PbGe2SiO8 (P3m1)

PbGe2SiO8 was modelled from SnGe2SiO8 (P3m1; itself made from SiO2 by substitution) by replacing Sn by Pb.

How was it computed?
Structure relaxed by PBEsol in our DFT code. Also run on that structure: the hybrid HSE06 (VASP). Relaxed separately: the machine-learned potential MACE-MPA-0+D3(BJ).

Computing times, on virtual CPUs of a shared Intel Xeon (Granite Rapids) server
Method | k-points | One run
PBEsol (our DFT code) | 5×5×3 | 60 s on 1 CPU
r2SCAN (VASP) | 5×5×3 | not given
HSE06 (VASP) | 3×3×2 | not given
MACE-MPA-0+D3(BJ) | n/a | under 1 s on 1 CPU
One run is the wall time to compute the 12-atom cell from scratch, at fixed geometry with those k-points, plus any analysis of its bands, orbitals and charges, which differs between methods.

A machine-learned potential finds that this structure, once disturbed, distorts and gains at least 135 meV per atom. Spin-orbit coupling is left out of the properties listed below, though the crystal holds Pb.

Where are the atoms?
The crystal is trigonal (P3m1). Its primitive cell in extended XYZ format, in Å:
12
Lattice="5.7083 0 0 -2.8542 4.9436 0 0 0 9.5444" pbc="T T T"
O 4.277 2.469 9.423
O 2.854 0.122 5.035
O 1.533 2.411 5.035
O 1.431 2.469 9.423
O 2.854 1.648 7.148
O 0 3.296 2.135
O 4.175 2.411 5.035
O 2.854 0.005 9.423
Si 2.854 1.648 5.528
Ge 2.854 1.648 8.86
Ge 0 3.296 0.403
Pb 0 3.296 4.133

What is known of its stability?
At 0 K, PBEsol finds it unstable, with imaginary vibration at the zone centre (down to 176i cm⁻¹).

What does the calculation predict?
Property | Method and value
Band gap (eV) | PBEsol gives 1.25, HSE06 gives 3.02
Formation energy (eV/atom) | PBEsol gives −1.508
Volume per atom (Å³) | PBEsol gives 22.44, MACE-MPA-0+D3(BJ) gives 22.98
Harmonic-mean electron mass (m_e) | PBEsol gives 0.414
Highest TO phonon at Γ (cm⁻¹) | PBEsol gives 1111, MACE-MPA-0+D3(BJ) gives 1089

In PBEsol the gap is direct; the valence edge is mainly O p.